Relaxed structures: Ti2Mo2C3Si

Biaxial strain was applied to Ti2Mo2C3Si in the (0001) plane. Positive strain is tensile. Indices refer to the conventional cell of the ordered crystal (P63/mmc). The atoms and the rest of the lattice relaxed, so that the only stress is the imposed one.

Ti2Mo2C3Si (P63/mmc), -0.8% biaxial strain in the (0001) plane, relaxed in PBE (VASP):
{"group": "P6_3/mmc", "cell": {"a": 3.05, "c": 22.965}, "sites": [["C", "2a", 0, 0, 0], ["C", "4f", "1/3", "2/3", 0.6125], ["Mo", "4f", "1/3", "2/3", 0.0584], ["Si", "2c", "1/3", "2/3", 0.25], ["Ti", "4e", 0, 0, 0.1607]]}

Ti2Mo2C3Si (P63/mmc), -1.6% biaxial strain in the (0001) plane, relaxed in PBE (VASP):
{"group": "P6_3/mmc", "cell": {"a": 3.026, "c": 23.106}, "sites": [["C", "2a", 0, 0, 0], ["C", "4f", "1/3", "2/3", 0.6126], ["Mo", "4f", "1/3", "2/3", 0.0584], ["Si", "2c", "1/3", "2/3", 0.25], ["Ti", "4e", 0, 0, 0.1608]]}

Ti2Mo2C3Si (P63/mmc), -2.4% biaxial strain in the (0001) plane, relaxed in PBE (VASP):
{"group": "P6_3/mmc", "cell": {"a": 3.001, "c": 23.251}, "sites": [["C", "2a", 0, 0, 0], ["C", "4f", "1/3", "2/3", 0.6127], ["Mo", "4f", "1/3", "2/3", 0.0584], ["Si", "2c", "1/3", "2/3", 0.25], ["Ti", "4e", 0, 0, 0.1609]]}

Ti2Mo2C3Si (P63/mmc), -2.4% biaxial strain in the (0001) plane, other dimensions held, relaxed in PBE (VASP):
{"group": "P6_3/mmc", "cell": {"a": 3.001, "c": 22.823}, "sites": [["C", "2a", 0, 0, 0], ["C", "4f", "1/3", "2/3", 0.6133], ["Mo", "4f", "1/3", "2/3", 0.0587], ["Si", "2c", "1/3", "2/3", 0.25], ["Ti", "4e", 0, 0, 0.1618]]}
